Relaxed structures: TaNbO5

In TaNbO5, one O atom in 20 (next to 2 Nb and 1 Ta) was replaced by N, P or As. All runs used one cell of 28 atoms, in which the atoms and the lattice relaxed.

N substituting for O (next to 2 Nb and 1 Ta) in TaNbO5 (Pmn21), 1 in 20, spin-polarized, relaxed in PBE (VASP):
28
Lattice="-3.8762 3.9381 0.0023 -3.8762 -3.9381 -0.0023 3.8762 0.0078 13.0992" pbc="T T T"
O -3.811 -0.034 0.012
O -0.065 -0.034 0.012
O -3.88 -2.021 1.933
O -3.873 1.917 1.935
Ta -3.87 -0.163 1.95
Ta -0.007 -0.163 1.95
O -5.814 -0.015 2.406
O -1.938 -0.025 2.423
O -3.877 0.015 4.12
O 0 0.015 4.12
O -1.938 -1.929 4.595
Nb -5.814 0.212 4.645
O -1.938 2.015 4.588
Nb -1.938 0.216 4.668
O -1.938 -3.91 6.53
O -1.938 0.04 6.535
O -1.938 -1.912 8.483
Ta -1.938 0.138 8.501
Ta 1.938 0.148 8.461
O -1.938 2.011 8.519
O -3.889 0.019 8.92
O 0.013 0.019 8.92
O 1.938 0.028 10.634
N -1.938 -0.029 10.702
O 0.014 -1.997 11.128
O -0.014 1.942 11.13
Nb -3.904 -0.169 11.233
Nb 0.027 -0.169 11.233

P substituting for O (next to 2 Nb and 1 Ta) in TaNbO5 (Pmn21), 1 in 20, spin-polarized, relaxed in PBE (VASP):
28
Lattice="-3.8636 3.8856 -0.0126 -3.8636 -3.8856 0.0126 3.8636 -0.0393 14.5883" pbc="T T T"
O -3.875 -0.043 0.393
O 0.012 -0.043 0.393
O -3.859 -1.998 2.301
O -3.868 1.888 2.288
Ta -3.851 -0.116 2.359
Ta -0.012 -0.116 2.359
O -5.795 -0.028 2.829
O -1.932 -0.023 2.785
O -3.854 -0.005 4.514
O -0.009 -0.005 4.514
O -1.932 -1.915 4.984
Nb -5.795 0.156 5.036
O -1.932 1.965 4.986
Nb -1.932 0.154 5.155
O -5.795 0.018 6.918
O -1.932 0.031 6.996
Ta 1.932 0.039 8.817
Ta -1.932 0.046 9.011
O -1.932 -1.94 9.174
O -3.884 0.014 9.198
O 0.021 0.014 9.198
O -1.932 1.983 9.193
P -1.932 -0.051 11.716
O 1.932 -0.029 12.426
O 0.032 -2.028 12.93
O -0.032 1.858 12.917
Nb -4.019 -0.169 13.129
Nb 0.156 -0.169 13.129

As substituting for O (next to 2 Nb and 1 Ta) in TaNbO5 (Pmn21), 1 in 20, spin-polarized, relaxed in PBE (VASP):
28
Lattice="-3.8799 3.8765 -0.173 -3.8799 -3.8765 0.173 3.8799 -0.5553 14.409" pbc="T T T"
O -3.871 3.577 0.181
O -3.889 -0.3 0.353
O -3.937 1.71 2.185
Ta -3.87 -0.261 2.305
Ta -0.01 -0.261 2.305
O -3.823 -2.166 2.358
O -5.82 -0.255 2.803
O -1.94 -0.129 2.769
O -3.873 -0.091 4.462
O -0.007 -0.091 4.462
O -1.94 -2.003 5.003
Nb -5.82 0.033 4.966
Nb -1.94 0.024 5.041
O -1.94 1.889 5.04
O -1.94 -0.129 6.942
O -1.94 -3.699 7.094
Ta 1.94 0.088 8.775
Ta -1.94 0.193 8.846
O -3.876 0.018 9.003
O -0.004 0.018 9.003
O -1.94 2.048 9.067
O -1.94 -1.968 9.681
As -1.94 -0.817 11.327
O 1.94 -0.737 12.184
O -0.145 0.995 12.589
Nb -0.191 2.865 12.731
O 0.145 -2.881 12.762
Nb 0.191 -1.011 12.904
